Relaxed structures from a DFT study of O on F's site in CaF2 (Fm-3m)

They can include metastable forms and reference structures, such as a clean host or a free molecule. Learned potentials proposed many of the starting structures, and made any amorphous part.

A periodic cell (Ca39F77O, charge +1, atomic moments summing to 1.7 μB), relaxed in r2SCAN:
117
Lattice="-8.1575 5.4383 8.1575 -8.1575 -8.1575 5.4383 8.1575 5.4383 8.1575" pbc="T T T"
F -1.382 -1.375 1.356
Ca -2.701 -0.001 2.733
F 1.36 1.358 3.815
F -4.043 -4.015 4.039
F -4.06 -1.337 4.069
F -1.337 -1.342 4.066
F -4.065 1.364 4.076
F -1.349 1.406 4.079
Ca -5.364 -5.27 5.358
Ca -2.691 -2.692 5.436
Ca -5.435 -0.001 5.431
Ca -0.011 -0.005 5.435
Ca 2.732 2.728 5.421
Ca -2.733 2.727 5.455
F 1.358 1.362 6.69
F -9.257 -6.795 6.799
O -6.792 -6.798 6.8
F -6.795 -4.065 6.786
F -4.053 -4.057 6.786
F -6.798 -1.358 6.791
F -4.07 -1.354 6.79
F -1.347 -1.352 6.796
F -6.797 1.357 6.791
F -4.079 1.363 6.799
F -1.36 1.36 6.791
F -6.807 4.057 6.779
F -4.096 4.089 6.817
F -1.375 4.088 6.805
F 1.362 4.079 6.788
F 4.067 4.073 6.781
Ca 0.001 2.724 8.135
Ca -8.228 -5.272 8.228
Ca -5.438 -2.689 8.153
Ca -8.151 0 8.157
Ca -2.714 0.001 8.157
Ca -5.439 2.69 8.16
F -6.803 -4.058 9.535
F -4.096 -4.087 9.496
F -6.796 -1.357 9.522
F -4.078 -1.361 9.513
F -1.361 -1.36 9.524
F -9.519 -1.343 9.52
F -9.517 1.367 9.511
F -6.795 1.358 9.524
F -4.07 1.358 9.52
F -1.347 1.352 9.522
F 1.353 1.361 9.473
F -6.795 4.064 9.527
F -4.052 4.061 9.527
F -1.358 4.076 9.504
F 1.356 4.088 9.499
F 4.087 4.098 9.502
F -9.548 -4.022 9.552
Ca 2.725 2.755 10.835
Ca -8.159 -2.686 10.907
Ca -2.735 -2.725 10.86
Ca -10.863 0.014 10.862
Ca -5.435 0.003 10.883
Ca -0.012 0.005 10.88
Ca -8.156 2.694 10.884
Ca -2.691 2.692 10.877
Ca -0.012 5.434 10.864
Ca -5.362 5.27 10.957
F -9.528 -1.352 12.247
F -4.067 -1.363 12.236
F -1.354 -1.405 12.241
F -12.243 -1.315 12.242
F -6.796 -1.35 12.25
F -4.063 1.341 12.246
F -1.339 1.342 12.246
F -9.51 1.366 12.244
F -6.791 1.359 12.25
F 1.368 1.378 12.191
F -1.353 4.071 12.229
F 1.366 4.08 12.219
F -4.084 6.755 12.229
F -1.373 6.788 12.224
F 1.361 6.788 12.224
F -4.044 4.014 12.274
F -6.789 4.06 12.284
Ca -10.891 -2.726 13.582
Ca -5.429 -2.716 13.588
Ca -8.169 0.003 13.609
Ca -2.704 0.005 13.582
Ca -5.434 2.684 13.637
Ca 0.001 2.744 13.588
Ca -2.704 5.424 13.61
Ca -0.004 8.124 13.565
F -4.09 6.791 14.94
F -1.394 9.461 14.92
F -12.497 -1.359 14.953
F -9.618 -1.36 14.957
F -6.799 -1.359 14.956
F -3.986 -1.357 14.957
F -4.071 1.347 14.967
F -9.516 1.361 14.966
F -6.801 1.35 14.974
F -1.384 1.377 14.962
F -6.808 4.077 14.996
F -4.09 4.083 14.969
F -1.357 4.071 14.959
F -1.362 6.782 14.956
Ca -0.072 10.711 16.245
Ca -10.892 0.007 16.327
Ca -5.428 -0.003 16.323
Ca -8.157 2.715 16.337
Ca -2.747 2.747 16.325
Ca -5.451 5.439 16.314
Ca -2.749 8.132 16.306
F -9.532 1.352 17.669
F -6.794 1.359 17.682
F -4.086 1.367 17.694
F -4.092 4.086 17.685
F -4.091 6.796 17.663
F -6.799 4.079 17.782
Ca -5.428 2.712 19.051
F -6.798 4.078 20.651

A periodic cell (Ca39F77O, atomic moments summing to 0.8 μB), relaxed in r2SCAN:
117
Lattice="-8.1575 5.4383 8.1575 -8.1575 -8.1575 5.4383 8.1575 5.4383 8.1575" pbc="T T T"
F -1.355 -1.36 1.352
Ca -2.692 0.004 2.718
F -4.082 -4.063 4.063
F -4.073 -1.35 4.075
F -1.357 -1.359 4.076
F -4.072 1.359 4.073
F -1.356 1.37 4.083
F 1.359 1.359 4.134
Ca -5.466 -5.398 5.399
Ca -2.721 -2.717 5.435
Ca -5.437 0.005 5.434
Ca -2.718 2.721 5.439
Ca -0.002 0 5.451
Ca 2.722 2.717 5.451
F -9.405 -6.798 6.797
O -6.797 -6.797 6.799
F -4.083 -4.075 6.789
F -6.798 -4.023 6.798
F -4.076 -1.356 6.793
F -1.362 -1.361 6.799
F -6.798 -1.339 6.798
F -6.798 1.362 6.793
F -4.077 1.358 6.796
F -1.362 1.363 6.8
F 1.359 1.36 6.819
F -6.786 4.064 6.78
F -4.08 4.079 6.797
F -1.365 4.083 6.807
F 1.361 4.081 6.805
F 4.083 4.079 6.802
Ca -8.128 -5.399 8.198
Ca -5.436 -2.706 8.157
Ca -8.155 0 8.158
Ca -2.72 0 8.157
Ca -5.436 2.707 8.157
Ca -0.002 2.723 8.162
Ca -2.744 5.44 8.16
F -9.512 -4.064 9.533
F -6.783 -4.063 9.536
F -4.08 -4.079 9.517
F -9.516 -1.356 9.524
F -6.797 -1.36 9.521
F -4.076 -1.357 9.518
F -1.362 -1.363 9.513
F -6.796 1.341 9.52
F -9.519 1.358 9.515
F -4.077 1.358 9.518
F -1.363 1.36 9.516
F 1.361 1.362 9.517
F -6.797 4.022 9.516
F -4.083 4.077 9.527
F -1.365 4.082 9.516
F 1.359 4.086 9.517
F 4.087 4.087 9.516
Ca -8.156 -2.71 10.891
Ca -2.719 -2.721 10.876
Ca -10.879 0.001 10.876
Ca -5.436 -0.003 10.882
Ca -0.002 -0.002 10.865
Ca -8.16 2.707 10.876
Ca -2.72 2.718 10.878
Ca 2.72 2.732 10.866
Ca -5.467 5.398 10.916
Ca -0.009 5.439 10.874
F -12.24 -1.35 12.237
F -9.522 -1.359 12.242
F -6.797 -1.358 12.246
F -4.071 -1.361 12.24
F -1.355 -1.37 12.236
F -9.522 1.358 12.238
F -6.798 1.352 12.239
F -4.073 1.351 12.243
F -1.358 1.359 12.236
F 1.346 1.378 12.222
F -1.364 4.08 12.237
F 1.36 4.087 12.231
F -4.084 6.787 12.237
F -1.367 6.796 12.229
F 1.359 6.796 12.23
F -6.811 4.061 12.253
F -4.082 4.061 12.25
Ca -5.429 -2.716 13.598
Ca -8.166 -0.001 13.599
Ca -2.693 -0.003 13.598
Ca -5.438 2.705 13.606
Ca -0.002 2.731 13.597
Ca -2.722 5.435 13.597
Ca -0.001 8.148 13.582
F -1.355 9.502 14.937
F -12.345 -1.359 14.955
F -9.557 -1.36 14.956
F -6.798 -1.36 14.956
F -4.038 -1.359 14.957
F -9.524 1.356 14.953
F -6.798 1.35 14.958
F -4.07 1.353 14.957
F -1.356 1.36 14.967
F -6.799 4.074 14.953
F -4.08 4.074 14.961
F -1.359 4.08 14.957
F -4.075 6.794 14.955
F -1.36 6.794 14.953
Ca -10.903 -0.002 16.312
Ca -5.43 -0.003 16.315
Ca -8.16 2.714 16.31
Ca -2.715 2.719 16.318
Ca -5.44 5.437 16.315
Ca -2.716 8.157 16.313
Ca 0.029 10.838 16.276
F -9.524 1.355 17.666
F -6.796 1.356 17.666
F -4.075 1.359 17.674
F -6.8 4.076 17.655
F -4.075 4.08 17.672
F -4.08 6.802 17.671
Ca -5.435 2.72 19.021
F -6.796 4.079 20.338

A periodic cell (Ca39F77O, charge +2, atomic moments summing to 0.9 μB), relaxed in r2SCAN:
117
Lattice="-8.1575 5.4383 8.1575 -8.1575 -8.1575 5.4383 8.1575 5.4383 8.1575" pbc="T T T"
F -1.398 -1.407 1.362
Ca -2.708 -0.005 2.728
F 1.347 1.308 3.823
F -4.025 -3.951 3.967
F -1.356 -1.355 4.072
F -4.076 -1.333 4.072
F -4.07 1.354 4.081
F -1.352 1.385 4.08
Ca -5.416 -5.088 5.207
Ca -2.675 -2.693 5.442
Ca -5.437 -0.003 5.438
Ca -2.735 2.693 5.443
Ca 2.728 2.723 5.392
Ca -0.038 -0.019 5.463
O -6.787 -6.787 6.614
F 1.368 1.348 6.681
F -9.271 -6.801 6.791
F -4.039 -4.236 6.765
F -6.789 -4.074 6.751
F -6.798 -1.365 6.794
F -4.077 -1.421 6.79
F -1.356 -1.36 6.814
F -4.092 1.348 6.816
F -1.369 1.345 6.797
F -6.786 1.369 6.819
F -1.334 4.048 6.767
F -6.799 4.091 6.83
F -4.071 4.071 6.832
F 1.377 4.067 6.763
F 4.062 4.065 6.77
Ca 0.021 2.703 8.118
Ca -2.627 5.343 8.081
Ca -8.241 -5.306 8.225
Ca -5.438 -2.706 8.16
Ca -8.148 -0.003 8.167
Ca -2.736 0.001 8.158
Ca -5.44 2.713 8.18
F -6.794 -4.083 9.501
F -4.07 -4.074 9.498
F -9.542 -4.041 9.548
F -6.783 -1.363 9.515
F -9.51 -1.35 9.525
F -4.088 -1.345 9.514
F -1.372 -1.344 9.519
F -9.523 1.351 9.522
F -6.799 1.373 9.54
F -4.081 1.416 9.536
F -1.371 1.364 9.511
F 1.35 1.358 9.454
F -1.339 4.058 9.494
F 1.345 4.103 9.478
F 4.09 4.102 9.479
F -6.807 4.092 9.591
F -4.049 4.23 9.582
Ca 2.716 2.805 10.783
Ca -8.133 -2.698 10.881
Ca -2.742 -2.703 10.878
Ca -10.85 0.005 10.867
Ca -5.437 0.003 10.895
Ca -0.06 0.033 10.853
Ca -8.188 2.668 10.904
Ca -2.691 2.701 10.89
Ca -0.014 5.437 10.871
Ca -5.446 5.114 11.148
F -4.073 6.736 12.029
F 1.319 1.454 12.113
F -9.511 -1.379 12.237
F -6.799 -1.358 12.248
F -4.066 -1.362 12.243
F -1.347 -1.401 12.236
F -1.359 1.354 12.25
F -1.364 4.093 12.223
F 1.357 4.099 12.217
F 1.357 6.79 12.242
F -9.52 1.338 12.269
F -6.799 1.33 12.269
F -4.073 1.331 12.261
F -1.35 6.813 12.254
F -12.241 -1.294 12.433
F -6.844 3.964 12.386
F -4.038 3.961 12.366
F 1.332 -1.304 12.531
Ca -5.437 -2.708 13.577
Ca -8.169 -0.006 13.617
Ca -2.702 -0.003 13.6
Ca -0.028 2.763 13.588
Ca -2.69 5.423 13.619
Ca 0.026 8.127 13.604
Ca -5.437 2.626 13.706
F -13.524 -1.494 14.835
F -4.093 6.782 14.867
F -1.409 9.449 14.923
F -9.755 -1.359 14.965
F -6.842 -1.362 14.963
F -4.015 -1.364 14.96
F -6.808 1.33 15.014
F -4.06 1.327 15.003
F -9.49 1.379 14.993
F -1.373 1.38 14.968
F -6.798 4.07 15.047
F -4.084 4.074 15.015
F -1.36 4.078 14.961
F -1.355 6.776 14.966
Ca -5.433 -0.023 16.342
Ca -2.736 2.74 16.348
Ca -5.44 5.436 16.325
Ca -2.756 8.117 16.29
Ca -0.128 10.693 16.26
Ca -10.779 0.095 16.413
Ca -8.137 2.731 16.369
F -4.092 6.793 17.635
F -9.482 1.391 17.724
F -6.772 1.364 17.719
F -4.085 1.361 17.714
F -6.791 4.084 17.846
F -4.088 4.078 17.766
Ca -5.41 2.693 19.079

A periodic cell (Ca39F77O, charge +1, atomic moments summing to 1.7 μB), relaxed in r2SCAN:
117
Lattice="-8.1575 5.4383 8.1575 -8.1575 -8.1575 5.4383 8.1575 5.4383 8.1575" pbc="T T T"
F -1.384 -1.371 1.35
Ca -2.708 -0.011 2.742
F 1.354 1.356 3.836
F -4.046 -4.025 4.046
F -4.062 -1.344 4.073
F -1.336 -1.341 4.067
F -4.068 1.36 4.077
F -1.356 1.409 4.076
Ca -5.359 -5.293 5.369
Ca -2.692 -2.696 5.439
Ca -5.437 -0.005 5.434
Ca -0.008 0 5.433
Ca 2.73 2.726 5.425
Ca -2.736 2.729 5.46
F 1.358 1.363 6.7
F -9.249 -6.796 6.798
O -6.989 -6.8 6.782
F -6.788 -4.079 6.794
F -4.054 -4.057 6.787
F -6.799 -1.365 6.794
F -4.07 -1.354 6.792
F -1.347 -1.352 6.795
F -6.798 1.352 6.789
F -4.08 1.361 6.8
F -1.361 1.362 6.789
F -6.806 4.047 6.768
F -4.097 4.09 6.818
F -1.374 4.09 6.811
F 1.361 4.081 6.794
F 4.066 4.073 6.783
Ca 0 2.723 8.139
Ca -5.435 -2.691 8.155
Ca -8.152 -0.001 8.158
Ca -2.713 0 8.157
Ca -5.436 2.69 8.159
Ca -8.226 -5.258 8.251
F -4.097 -4.089 9.495
F -6.803 -4.05 9.547
F -6.797 -1.354 9.523
F -4.08 -1.361 9.514
F -1.361 -1.363 9.526
F -9.52 -1.339 9.521
F -9.517 1.371 9.51
F -6.797 1.364 9.522
F -4.07 1.356 9.519
F -1.349 1.351 9.523
F 1.351 1.358 9.481
F -6.791 4.077 9.521
F -4.056 4.061 9.527
F -1.359 4.076 9.508
F 1.358 4.084 9.504
F 4.086 4.093 9.508
F -9.555 -4.012 9.563
Ca 2.722 2.746 10.842
Ca -8.161 -2.681 10.915
Ca -2.739 -2.729 10.855
Ca -10.865 0.014 10.864
Ca -5.437 0.004 10.881
Ca -0.011 0 10.883
Ca -8.154 2.699 10.882
Ca -2.693 2.697 10.875
Ca -5.361 5.294 10.947
Ca -0.009 5.43 10.864
F -4.071 -1.361 12.235
F -1.362 -1.41 12.245
F -12.246 -1.323 12.237
F -9.53 -1.346 12.249
F -4.065 1.346 12.244
F -1.339 1.34 12.245
F -9.508 1.37 12.241
F -6.792 1.361 12.247
F 1.369 1.369 12.203
F -1.352 4.066 12.233
F 1.366 4.075 12.223
F -4.085 6.762 12.234
F -1.374 6.782 12.222
F 1.363 6.783 12.222
F -6.795 -1.347 12.252
F -4.049 4.026 12.266
F -6.788 4.066 12.274
Ca -10.893 -2.719 13.591
Ca -5.427 -2.718 13.59
Ca -8.165 0.005 13.609
Ca -2.711 0.012 13.574
Ca -5.436 2.69 13.631
Ca 0.003 2.737 13.591
Ca -2.706 5.423 13.609
Ca -0.006 8.116 13.557
F -4.092 6.788 14.943
F -1.403 9.448 14.905
F -12.465 -1.359 14.954
F -9.594 -1.36 14.956
F -6.784 -1.361 14.955
F -3.968 -1.36 14.957
F -4.072 1.348 14.963
F -9.515 1.361 14.962
F -6.798 1.351 14.971
F -1.383 1.37 14.967
F -6.808 4.078 14.991
F -4.091 4.082 14.967
F -1.357 4.067 14.961
F -1.363 6.776 14.956
Ca -0.075 10.69 16.219
Ca -10.893 0 16.319
Ca -5.426 -0.004 16.321
Ca -8.158 2.714 16.334
Ca -2.749 2.748 16.326
Ca -5.454 5.438 16.316
Ca -2.752 8.127 16.305
F -9.532 1.349 17.664
F -6.794 1.354 17.676
F -4.087 1.364 17.691
F -4.093 4.085 17.683
F -4.092 6.795 17.666
F -6.801 4.075 17.776
Ca -5.428 2.71 19.046
F -6.805 4.079 20.636

A periodic cell (Ca39F77O, charge +1, atomic moments summing to 1.7 μB), relaxed in r2SCAN:
117
Lattice="-8.1575 5.4383 8.1575 -8.1575 -8.1575 5.4383 8.1575 5.4383 8.1575" pbc="T T T"
F -1.386 -1.381 1.359
Ca -2.702 0.007 2.728
F 1.363 1.359 3.843
F -4.029 -3.995 4.024
F -4.062 -1.328 4.069
F -1.335 -1.336 4.065
F -4.067 1.369 4.077
F -1.351 1.402 4.081
Ca -5.347 -5.239 5.341
Ca -2.683 -2.679 5.437
Ca -5.434 0.003 5.433
Ca -0.005 0.004 5.437
Ca 2.724 2.723 5.419
Ca -2.732 2.726 5.455
O -6.644 -6.797 6.682
F 1.36 1.362 6.71
F -9.284 -6.797 6.798
F -6.795 -4.077 6.788
F -4.046 -4.053 6.787
F -6.796 -1.361 6.792
F -4.069 -1.352 6.791
F -1.343 -1.347 6.797
F -6.797 1.36 6.793
F -4.08 1.367 6.803
F -1.36 1.365 6.793
F -6.809 4.065 6.787
F -4.096 4.092 6.82
F -1.374 4.091 6.804
F 1.36 4.08 6.787
F 4.066 4.072 6.779
Ca 0.001 2.726 8.137
Ca -8.225 -5.297 8.226
Ca -5.438 -2.688 8.156
Ca -8.148 0.001 8.158
Ca -2.716 0.004 8.156
Ca -5.44 2.694 8.164
F -6.804 -4.059 9.53
F -4.096 -4.086 9.497
F -9.541 -4.032 9.546
F -6.794 -1.355 9.523
F -4.078 -1.359 9.514
F -1.36 -1.356 9.523
F -9.516 -1.346 9.521
F -9.515 1.365 9.509
F -6.794 1.361 9.526
F -4.07 1.361 9.522
F -1.348 1.356 9.523
F 1.354 1.365 9.479
F -6.803 4.071 9.535
F -4.058 4.068 9.532
F -1.36 4.079 9.506
F 1.354 4.093 9.499
F 4.086 4.1 9.498
Ca 2.726 2.766 10.831
Ca -8.156 -2.689 10.903
Ca -2.735 -2.722 10.861
Ca -10.856 0.016 10.858
Ca -5.433 0.003 10.885
Ca -0.016 0.012 10.876
Ca -8.157 2.693 10.887
Ca -2.694 2.695 10.88
Ca -0.012 5.437 10.868
Ca -5.373 5.272 10.971
F -9.524 -1.351 12.247
F -4.062 -1.364 12.237
F -1.344 -1.4 12.237
F -12.237 -1.307 12.244
F -6.795 -1.35 12.25
F -4.061 1.34 12.25
F -1.338 1.344 12.249
F -9.507 1.367 12.247
F 1.369 1.385 12.187
F -1.353 4.073 12.231
F 1.366 4.084 12.221
F -4.08 6.759 12.224
F -1.37 6.792 12.226
F 1.361 6.792 12.227
F -6.789 1.357 12.252
F -4.046 4.017 12.28
F -6.792 4.056 12.289
Ca -10.886 -2.727 13.581
Ca -5.431 -2.713 13.586
Ca -8.166 0.006 13.609
Ca -2.7 -0.002 13.592
Ca -5.432 2.682 13.64
Ca 0 2.745 13.592
Ca -2.703 5.426 13.612
Ca -0.002 8.129 13.571
F -12.501 -1.36 14.947
F -4.09 6.789 14.937
F -1.394 9.466 14.923
F -9.623 -1.356 14.958
F -6.806 -1.357 14.957
F -4.006 -1.356 14.958
F -4.066 1.346 14.972
F -9.513 1.365 14.967
F -6.799 1.352 14.978
F -1.375 1.375 14.964
F -6.802 4.078 14.999
F -4.086 4.082 14.972
F -1.355 4.074 14.961
F -1.361 6.784 14.956
Ca -10.884 0.016 16.335
Ca -5.43 -0.001 16.325
Ca -8.155 2.719 16.338
Ca -2.741 2.743 16.327
Ca -5.447 5.44 16.318
Ca -2.749 8.132 16.303
Ca -0.082 10.72 16.258
F -9.529 1.356 17.673
F -6.793 1.363 17.686
F -4.085 1.37 17.698
F -4.089 4.087 17.689
F -4.09 6.798 17.661
F -6.798 4.082 17.788
Ca -5.425 2.712 19.052
F -6.786 4.077 20.656

A periodic cell (Ca20F39O, charge +1, atomic moments summing to 1.7 μB), relaxed in r2SCAN:
60
Lattice="-2.7192 5.4383 8.1575 8.1575 5.4383 2.7192 -8.1575 5.4383 -2.7192" pbc="T T T"
F -4.156 6.796 -1.351
O -6.81 6.804 -1.042
Ca -2.699 2.689 -0.007
Ca -0.014 5.451 0.023
Ca -2.761 8.144 0.02
Ca -5.278 5.291 0.068
F -6.806 6.807 1.077
F -4.011 4.023 1.411
F 1.357 3.952 1.372
F -1.392 4.131 1.368
F -4.107 6.779 1.386
F -1.372 6.816 1.407
F 1.35 6.807 1.371
F -4.103 9.521 1.359
F -1.389 9.502 1.362
F 1.349 9.645 1.376
Ca 2.707 5.44 2.721
Ca -5.423 8.202 2.725
Ca -0.003 8.167 2.74
Ca -2.728 10.879 2.723
Ca -0.175 2.881 2.8
Ca -2.738 5.49 2.775
F 1.312 4.091 4.115
F -4.096 6.838 4.094
F 1.359 6.8 4.09
F 4.096 6.78 4.058
F 6.858 6.798 4.086
F -9.551 9.503 4.092
F -6.806 9.533 4.101
F -4.082 9.533 4.097
F -1.362 9.536 4.078
F 1.388 9.523 4.093
F -4.084 12.229 4.085
F -1.372 12.27 4.094
F -1.43 4.153 4.152
F -1.348 6.836 4.18
Ca 2.746 8.141 5.439
Ca -0.027 10.884 5.409
Ca -0.014 5.466 5.502
Ca -2.729 8.166 5.467
Ca -5.444 10.883 5.452
Ca -2.764 13.585 5.455
F 1.333 12.264 6.667
F -4.085 6.779 6.791
F 1.37 6.828 6.801
F -6.768 9.475 6.799
F -4.067 9.518 6.816
F -1.343 9.535 6.794
F 4.054 9.528 6.808
F 1.368 9.558 6.762
F -4.115 12.226 6.835
F -1.382 12.225 6.806
F -1.363 6.807 7.055
Ca 0.101 8.25 8.1
Ca 2.703 10.91 8.124
Ca -0.015 13.594 8.143
F 1.356 9.543 9.513
F 4.014 9.487 9.499
F 1.343 12.238 9.474
Ca 5.327 10.781 10.811

A periodic cell (Ca39F77O, charge +2, atomic moments summing to 0.9 μB), relaxed in r2SCAN:
117
Lattice="-8.1575 5.4383 8.1575 -8.1575 -8.1575 5.4383 8.1575 5.4383 8.1575" pbc="T T T"
F -1.341 -1.345 1.368
Ca -2.684 -0.004 2.742
F 1.342 1.345 3.164
F -4.046 -4.024 4.039
F -4.053 -1.341 4.071
F -1.339 -1.348 4.09
F -4.018 1.366 4.07
F -1.194 1.436 4.086
Ca -5.365 -5.301 5.328
Ca -2.715 -2.719 5.443
Ca -5.433 -0.011 5.421
Ca -0.097 -0.09 5.541
Ca -2.735 2.724 5.462
Ca 2.814 2.819 5.523
F 1.354 1.372 6.523
F -9.235 -6.768 6.809
F -6.839 -4.109 6.765
F -4.089 -4.09 6.79
F -6.801 -1.387 6.789
F -4.09 -1.376 6.792
F -1.391 -1.401 6.837
F -6.798 1.331 6.782
F -4.076 1.343 6.785
F -1.379 1.339 6.81
F -6.805 4.041 6.781
F -4.083 4.08 6.8
F -1.348 4.073 6.783
F 1.389 4.112 6.805
F 4.108 4.118 6.83
O -6.829 -6.799 7.184
Ca -5.439 -2.712 8.149
Ca -5.43 2.66 8.118
Ca 0.008 2.728 8.124
Ca -8.399 -5.095 8.159
Ca -8.153 -0.007 8.154
Ca -2.739 -0.021 8.175
F 1.36 1.364 9.425
F -6.835 -4.2 9.535
F -4.094 -4.085 9.515
F -6.8 -1.405 9.515
F -4.095 -1.379 9.517
F -1.356 -1.366 9.538
F -9.522 -1.323 9.515
F -4.07 1.334 9.516
F -1.325 1.331 9.504
F -9.497 1.386 9.52
F -6.795 1.363 9.515
F -3.967 3.983 9.463
F -6.747 4.094 9.508
F -1.327 4.071 9.488
F 1.374 4.091 9.492
F 4.113 4.111 9.521
F -9.621 -3.951 9.561
Ca 2.731 2.76 10.828
Ca -8.156 -2.674 10.914
Ca -2.72 -2.707 10.866
Ca -10.855 0.023 10.861
Ca -5.448 0.006 10.875
Ca 0.006 -0.007 10.883
Ca -2.638 2.645 10.858
Ca -8.15 2.713 10.882
Ca -5.195 5.104 10.879
Ca -0.001 5.436 10.854
F -12.221 -1.324 12.245
F -9.512 -1.348 12.24
F -4.079 -1.349 12.229
F -4.076 1.342 12.23
F -1.323 1.333 12.232
F -9.505 1.376 12.244
F -6.795 1.419 12.244
F 1.38 1.38 12.173
F -1.348 4.083 12.21
F 1.373 4.084 12.209
F -4.256 6.729 12.239
F -1.425 6.783 12.219
F 1.359 6.787 12.221
F -1.357 -1.396 12.254
F -6.797 -1.323 12.25
F -3.982 3.954 12.284
F -6.758 4.212 12.281
Ca -10.854 -2.736 13.542
Ca -2.738 0.023 13.544
Ca -0.002 2.772 13.547
Ca -5.421 -2.681 13.617
Ca -8.167 0.019 13.609
Ca -5.446 2.687 13.645
Ca -2.71 5.433 13.619
Ca -0.006 8.113 13.566
F -1.47 1.459 14.898
F -1.368 4.092 14.95
F -1.381 9.465 14.919
F -12.507 -1.393 14.958
F -9.625 -1.365 14.955
F -6.794 -1.344 14.958
F -3.959 -1.344 14.964
F -9.539 1.341 14.973
F -6.815 1.359 14.976
F -4.099 1.358 14.965
F -6.831 4.074 15.012
F -4.119 4.111 14.952
F -4.076 6.823 14.964
F -1.362 6.785 14.959
Ca -0.062 10.727 16.218
Ca -10.913 0.003 16.328
Ca -5.435 0.006 16.331
Ca -2.802 2.803 16.321
Ca -5.447 5.447 16.311
Ca -2.715 8.145 16.332
Ca -8.168 2.686 16.359
F -9.547 1.334 17.675
F -6.808 1.357 17.694
F -4.105 1.373 17.688
F -4.111 4.109 17.69
F -4.081 6.806 17.662
F -6.796 4.077 17.771
Ca -5.434 2.712 19.064
F -6.792 4.071 20.678

A periodic cell (Ca20F39O, charge +2, atomic moments summing to 0.9 μB), relaxed in r2SCAN:
60
Lattice="-2.7192 5.4383 8.1575 8.1575 5.4383 2.7192 -8.1575 5.4383 -2.7192" pbc="T T T"
F -4.345 6.754 -1.329
O -6.808 6.799 -0.661
Ca -2.638 2.639 -0.048
Ca -5.197 5.087 0.006
Ca -0.05 5.483 0.006
Ca -2.785 8.143 0.03
F -6.803 6.799 0.753
F -1.461 4.189 1.319
F 1.41 9.554 1.327
F -1.052 1.39 1.369
F -3.979 3.941 1.409
F 1.322 4.032 1.359
F 4.075 4.074 1.368
F -4.252 6.741 1.374
F -1.426 6.842 1.416
F 1.342 6.802 1.359
F -4.073 9.525 1.376
F -1.363 9.513 1.353
Ca 2.728 5.45 2.714
Ca 0.008 8.151 2.738
Ca -2.653 10.888 2.724
Ca -0.244 3.079 2.756
Ca -2.791 5.525 2.765
Ca -5.354 8.281 2.793
F 4.208 6.748 4.03
F -9.517 9.474 4.05
F 1.324 4.02 4.113
F 1.402 6.794 4.093
F -4.098 6.86 4.116
F -6.781 9.547 4.099
F -1.353 9.522 4.078
F -4.019 9.561 4.11
F 1.389 9.593 4.087
F -4.023 12.225 4.062
F -1.232 12.32 4.07
F -1.475 4.225 4.156
F -1.332 6.844 4.187
Ca 2.755 8.121 5.446
Ca -5.413 10.875 5.427
Ca -2.757 13.58 5.437
Ca 0.015 5.481 5.512
Ca -2.709 8.15 5.493
Ca -0.099 10.811 5.468
F 1.326 12.268 6.491
F -6.685 9.397 6.741
F -4.057 6.721 6.791
F 1.397 6.841 6.834
F -4.049 9.504 6.804
F -1.37 9.507 6.82
F 4.045 9.527 6.793
F 1.355 9.554 6.766
F -4.2 12.231 6.823
F -1.421 12.204 6.787
F -1.335 6.772 7.096
Ca 0.071 8.269 8.107
Ca 2.71 10.876 8.116
Ca 0 13.546 8.085
Ca -2.78 16.153 8.068
F 1.348 12.203 9.417
F 4.02 9.456 9.49
